Relaxed structures: Ir2MnTe6

Films of Ir2MnTe6 with (010) faces were cut to different thicknesses. Each has the bulk's composition, and bare surfaces. Indices refer to the conventional cell of the ordered crystal (C2/m). The in-plane lattice was held at the bulk's, and all atoms relaxed.

Ir2MnTe6 (C2/m), spin-polarized, relaxed in PBEsol:
{"group": "C2/m", "cell": {"a": 19.757, "b": 3.956, "c": 5.338, "beta": 90.06}, "sites": [["Ir", "4i", 0.1598, 0.5, 0.4909], ["Mn", "2a", 0, 0, 0], ["Te", "4i", 0.044, 0.5, 0.7239], ["Te", "4i", 0.1167, 0, 0.2101], ["Te", "4i", 0.2184, 0, 0.743]]}

The (010) surface of Ir2MnTe6 (C2/m), 4.0 Å film, spin-polarized, relaxed in r2SCAN:
18
Lattice="5.5946 -0.0179 0 -0.0802 20.1256 0 0 0 14.9781" pbc="T T F"
Te 4.496 7.746 5.86
Te 1.018 12.362 5.86
Te 1.02 5.077 6.441
Te 4.495 15.03 6.441
Te 3.663 1.291 6.77
Mn -0.04 10.063 6.78
Te 1.851 18.817 6.77
Ir 2.868 6.512 7.375
Ir 2.647 13.596 7.375
Ir 2.687 3.533 7.603
Ir 2.828 16.575 7.603
Mn 0 0 8.199
Te 1.892 8.754 8.208
Te 3.623 11.354 8.208
Te 4.535 4.968 8.537
Te 0.98 15.14 8.537
Te 1.058 2.299 9.118
Te 4.456 17.808 9.118

The (010) surface of Ir2MnTe6 (C2/m), 4.0 Å film, spin-polarized, relaxed in PBEsol:
18
Lattice="5.3386 -0.0008 0 -0.0161 19.7577 0 0 0 14.9781" pbc="T T F"
Te 4.294 7.7 5.835
Te 1.029 12.057 5.835
Te 0.937 4.927 6.382
Te 4.386 14.83 6.382
Mn -0.008 9.879 6.631
Te 3.605 1.234 6.908
Te 1.718 18.523 6.908
Ir 2.731 6.39 7.337
Ir 2.592 13.367 7.337
Ir 2.6 3.488 7.641
Ir 2.723 16.269 7.641
Te 1.726 8.644 8.071
Te 3.597 11.113 8.071
Mn 0 0 8.347
Te 4.394 4.951 8.596
Te 0.929 14.806 8.596
Te 1.037 2.179 9.143
Te 4.286 17.578 9.143

The (010) surface of Ir2MnTe6 (C2/m), 5.9 Å film, spin-polarized, relaxed in r2SCAN:
27
Lattice="5.5946 -0.0179 0 -0.0802 20.1256 0 0 0 16.9563" pbc="T T F"
Te 3.871 0.961 6.379
Te 1.972 5.65 6.4
Te 4.76 7.555 6.425
Te 0.754 12.552 6.425
Te 3.542 14.458 6.4
Te 1.644 19.147 6.379
Ir 2.746 3.254 6.81
Mn -0.04 10.063 6.775
Ir 2.769 16.854 6.81
Mn 0 0 8.478
Te 1.1 2.406 8.478
Te 4.302 4.386 8.478
Ir 3.229 6.816 8.478
Te 1.773 8.977 8.478
Te 3.742 11.13 8.478
Ir 2.285 13.292 8.478
Te 1.212 15.722 8.478
Te 4.414 17.702 8.478
Ir 2.746 3.254 10.146
Ir 2.769 16.854 10.146
Mn -0.04 10.063 10.182
Te 4.76 7.555 10.532
Te 0.754 12.552 10.532
Te 3.871 0.961 10.577
Te 1.972 5.65 10.556
Te 3.542 14.458 10.556
Te 1.644 19.147 10.577

The (010) surface of Ir2MnTe6 (C2/m), 5.9 Å film, spin-polarized, relaxed in PBEsol:
27
Lattice="5.3386 -0.0008 0 -0.0161 19.7577 0 0 0 16.9563" pbc="T T F"
Te 1.798 5.535 6.41
Te 4.472 7.498 6.415
Te 0.851 12.259 6.415
Te 3.524 14.222 6.41
Te 3.835 0.899 6.456
Te 1.487 18.858 6.456
Ir 2.726 3.189 6.809
Mn -0.008 9.879 6.787
Ir 2.596 16.568 6.809
Mn 0 0 8.478
Te 1.139 2.253 8.478
Te 4.261 4.337 8.478
Ir 3.037 6.687 8.478
Te 1.638 8.837 8.478
Te 3.684 10.92 8.478
Ir 2.285 13.07 8.478
Te 1.062 15.42 8.478
Te 4.184 17.503 8.478
Ir 2.726 3.189 10.147
Ir 2.596 16.568 10.147
Mn -0.008 9.879 10.169
Te 3.835 0.899 10.501
Te 1.798 5.535 10.547
Te 4.472 7.498 10.541
Te 0.851 12.259 10.541
Te 3.524 14.222 10.547
Te 1.487 18.858 10.501

The (010) surface of Ir2MnTe6 (C2/m), 7.9 Å film, spin-polarized, relaxed in r2SCAN:
36
Lattice="5.5946 -0.0179 0 -0.0802 20.1256 0 0 0 18.9344" pbc="T T F"
Te 3.809 1.072 6.157
Te 1.706 19.036 6.157
Te 1.741 5.637 6.361
Te 3.774 14.47 6.361
Te 4.588 7.622 6.462
Te 0.927 12.485 6.462
Ir 2.583 3.249 6.726
Ir 2.932 16.859 6.726
Mn -0.04 10.063 6.763
Mn 0 0 8.15
Te 1.052 2.443 8.517
Te 4.018 4.349 8.525
Ir 2.976 6.804 8.454
Ir 2.538 13.304 8.454
Te 1.496 15.758 8.525
Te 4.462 17.665 8.517
Te 1.682 9.083 8.552
Te 3.832 11.025 8.552
Te 3.873 0.962 10.382
Te 1.536 5.695 10.41
Te 4.503 7.602 10.418
Te 1.012 12.506 10.418
Te 3.978 14.412 10.41
Te 1.642 19.146 10.382
Ir 2.578 3.241 10.48
Ir 2.936 16.867 10.48
Mn -0.04 10.063 10.784
Mn 0 0 12.171
Ir 2.972 6.796 12.208
Ir 2.543 13.312 12.208
Te 0.967 2.423 12.473
Te 4.547 17.685 12.473
Te 3.814 4.408 12.573
Te 1.7 15.7 12.573
Te 1.746 8.973 12.778
Te 3.769 11.135 12.778

The (010) surface of Ir2MnTe6 (C2/m), 7.9 Å film, spin-polarized, relaxed in PBEsol:
36
Lattice="5.3386 -0.0008 0 -0.0161 19.7577 0 0 0 18.9344" pbc="T T F"
Te 1.601 5.508 6.383
Te 3.721 14.249 6.383
Te 3.81 0.949 6.51
Te 4.295 7.591 6.472
Te 1.027 12.166 6.472
Te 1.512 18.808 6.51
Ir 2.58 3.178 6.778
Mn -0.008 9.879 6.767
Ir 2.742 16.579 6.778
Mn 0 0 8.452
Te 1.05 2.285 8.529
Ir 2.788 6.691 8.474
Ir 2.534 13.066 8.474
Te 4.272 17.472 8.529
Te 3.984 4.312 8.56
Te 1.525 8.959 8.569
Te 3.797 10.798 8.569
Te 1.338 15.445 8.56
Te 3.805 0.919 10.365
Te 1.346 5.566 10.375
Te 4.28 7.593 10.406
Te 1.042 12.163 10.406
Te 3.976 14.19 10.375
Te 1.517 18.838 10.365
Ir 2.542 3.187 10.46
Mn -0.008 9.879 10.483
Ir 2.78 16.57 10.46
Mn 0 0 12.167
Ir 2.75 6.7 12.156
Ir 2.572 13.057 12.156
Te 1.52 8.93 12.424
Te 3.802 10.827 12.424
Te 1.035 2.287 12.462
Te 4.287 17.47 12.462
Te 3.729 4.37 12.552
Te 1.593 15.387 12.552
